Relaxed structures: NaZnSb

In NaZnSb, every Sb atom was replaced by P or As. Each began in the structure of NaZnSb, and the atoms and the lattice relaxed within its symmetry.

NaZnSb (P4/nmm), relaxed in PBEsol (VASP):
{"group": "P4/nmm", "origin": 2, "cell": {"a": 4.397, "c": 7.398}, "sites": [["Na", "2c", 0.25, 0.25, 0.3427], ["Sb", "2c", 0.25, 0.25, 0.7771], ["Zn", "2a", 0.25, 0.75, 0]]}

NaZnSb (P4/nmm), relaxed in LDA (Quantum ESPRESSO):
{"group": "P4/nmm", "origin": 2, "cell": {"a": 4.327, "c": 7.23}, "sites": [["Na", "2c", 0.25, 0.25, 0.3417], ["Sb", "2c", 0.25, 0.25, 0.7742], ["Zn", "2a", 0.25, 0.75, 0]]}

NaZnP (P4/nmm), relaxed in PBEsol (VASP):
{"group": "P4/nmm", "origin": 2, "cell": {"a": 4.005, "c": 6.853}, "sites": [["Na", "2c", 0.25, 0.25, 0.3555], ["P", "2c", 0.25, 0.25, 0.788], ["Zn", "2a", 0.25, 0.75, 0]]}

NaZnP (P4/nmm), relaxed in LDA (Quantum ESPRESSO):
{"group": "P4/nmm", "origin": 2, "cell": {"a": 3.949, "c": 6.736}, "sites": [["Na", "2c", 0.25, 0.25, 0.3559], ["P", "2c", 0.25, 0.25, 0.7858], ["Zn", "2a", 0.25, 0.75, 0]]}

NaZnAs (P4/nmm), relaxed in LDA (Quantum ESPRESSO):
{"group": "P4/nmm", "origin": 2, "cell": {"a": 4.063, "c": 6.925}, "sites": [["As", "2c", 0.25, 0.25, 0.78], ["Na", "2c", 0.25, 0.25, 0.3511], ["Zn", "2a", 0.25, 0.75, 0]]}

NaZnAs (P4/nmm), held on the lattice of NaZnSb, relaxed in PBEsol (VASP):
{"group": "P4/nmm", "origin": 2, "cell": {"a": 4.397, "c": 7.398}, "sites": [["As", "2c", 0.25, 0.25, 0.8008], ["Na", "2c", 0.25, 0.25, 0.3395], ["Zn", "2a", 0.25, 0.75, 0]]}

NaZnAs (P4/nmm), held on the lattice of NaZnSb, relaxed in LDA (Quantum ESPRESSO):
{"group": "P4/nmm", "origin": 2, "cell": {"a": 4.327, "c": 7.228}, "sites": [["As", "2c", 0.25, 0.25, 0.7973], ["Na", "2c", 0.25, 0.25, 0.3427], ["Zn", "2a", 0.25, 0.75, 0]]}
